Relaxed structures: Cs2TiCl3Br3

Hydrostatic pressure was applied to Cs2TiCl3Br3. The atoms and the lattice relaxed at each pressure.

Cs2TiCl3Br3 (R3m), at 1.5 GPa, relaxed in PBEsol:
{"group": "R3m", "cell": {"a": 7.164, "c": 17.44}, "sites": [["Br", "9b", 0.0075, 0.5037, 0.7478], ["Cl", "9b", 0.1787, 0.3575, 0.5878], ["Cs", "3a", 0, 0, 0.2493], ["Cs", "3a", 0, 0, 0.7478], ["Ti", "3a", 0, 0, 0.9961]]}

Cs2TiCl3Br3 (R3m), at 3 GPa, relaxed in PBEsol:
{"group": "R3m", "cell": {"a": 7.022, "c": 17.096}, "sites": [["Br", "9b", 0.0031, 0.5015, 0.7491], ["Cl", "9b", 0.1758, 0.3516, 0.5865], ["Cs", "3a", 0, 0, 0.2494], ["Cs", "3a", 0, 0, 0.7477], ["Ti", "3a", 0, 0, 0.996]]}

Cs2TiCl3Br3 (R3m), at 4.5 GPa, relaxed in PBEsol:
{"group": "R3m", "cell": {"a": 6.918, "c": 16.852}, "sites": [["Br", "9b", 0.0001, 0.5, 0.75], ["Cl", "9b", 0.1736, 0.3471, 0.5856], ["Cs", "3a", 0, 0, 0.2495], ["Cs", "3a", 0, 0, 0.7478], ["Ti", "3a", 0, 0, 0.9959]]}
